Relaxed structures: ZnSiAs2

In ZnSiAs2, one Si atom in 8 was replaced by B or Sn. All runs used one cell of 32 atoms, in which the atoms and the lattice relaxed.

B substituting for Si in ZnSiAs2 (I-42d), 1 in 8, relaxed in r2SCAN (VASP):
{"group": "I-4", "cell": {"a": 7.856, "c": 21.712}, "sites": [["As", "8g", 0.0046, 0.2537, 0.3121], ["As", "8g", 0.0048, 0.777, 0.556], ["As", "8g", 0.0056, 0.7541, 0.0624], ["As", "8g", 0.0076, 0.2595, 0.8152], ["B", "2b", 0, 0, 0.5], ["Si", "2a", 0, 0, 0], ["Si", "2c", 0, 0.5, 0.25], ["Si", "2d", 0, 0.5, 0.75], ["Si", "8g", 0.2431, 0.7551, 0.6223], ["Zn", "4e", 0, 0, 0.2469], ["Zn", "4f", 0, 0.5, 0.5027], ["Zn", "8g", 0.2427, 0.2483, 0.6225]]}

B substituting for Si in ZnSiAs2 (I-42d), 1 in 8, relaxed in PBEsol (VASP):
{"group": "I-4", "cell": {"a": 7.837, "c": 21.705}, "sites": [["As", "8g", 0.0035, 0.2521, 0.312], ["As", "8g", 0.0038, 0.7773, 0.5555], ["As", "8g", 0.0043, 0.7526, 0.0624], ["As", "8g", 0.0064, 0.2587, 0.8155], ["B", "2b", 0, 0, 0.5], ["Si", "2a", 0, 0, 0], ["Si", "2c", 0, 0.5, 0.25], ["Si", "2d", 0, 0.5, 0.75], ["Si", "8g", 0.2427, 0.7553, 0.6221], ["Zn", "4e", 0, 0, 0.2465], ["Zn", "4f", 0, 0.5, 0.5031], ["Zn", "8g", 0.2421, 0.2479, 0.6224]]}

Sn substituting for Si in ZnSiAs2 (I-42d), 1 in 8, relaxed in r2SCAN (VASP):
{"group": "I-4", "cell": {"a": 7.98, "c": 22.05}, "sites": [["As", "8g", 0.0059, 0.2517, 0.8095], ["As", "8g", 0.0067, 0.7574, 0.0625], ["As", "8g", 0.0072, 0.7385, 0.5686], ["As", "8g", 0.0076, 0.2595, 0.3135], ["Si", "2a", 0, 0, 0], ["Si", "2c", 0, 0.5, 0.25], ["Si", "2d", 0, 0.5, 0.75], ["Si", "8g", 0.2448, 0.2461, 0.8732], ["Sn", "2b", 0, 0, 0.5], ["Zn", "4e", 0, 0, 0.2541], ["Zn", "4f", 0, 0.5, 0.0005], ["Zn", "8g", 0.2459, 0.2466, 0.1269]]}

Sn substituting for Si in ZnSiAs2 (I-42d), 1 in 8, relaxed in PBEsol (VASP):
{"group": "I-4", "cell": {"a": 7.965, "c": 22.029}, "sites": [["As", "8g", 0.0051, 0.2505, 0.8094], ["As", "8g", 0.0054, 0.7561, 0.0624], ["As", "8g", 0.0055, 0.7374, 0.5686], ["As", "8g", 0.0065, 0.2585, 0.3135], ["Si", "2a", 0, 0, 0], ["Si", "2c", 0, 0.5, 0.25], ["Si", "2d", 0, 0.5, 0.75], ["Si", "8g", 0.245, 0.246, 0.8733], ["Sn", "2b", 0, 0, 0.5], ["Zn", "4e", 0, 0, 0.2542], ["Zn", "4f", 0, 0.5, 0.0005], ["Zn", "8g", 0.2455, 0.2465, 0.1271]]}
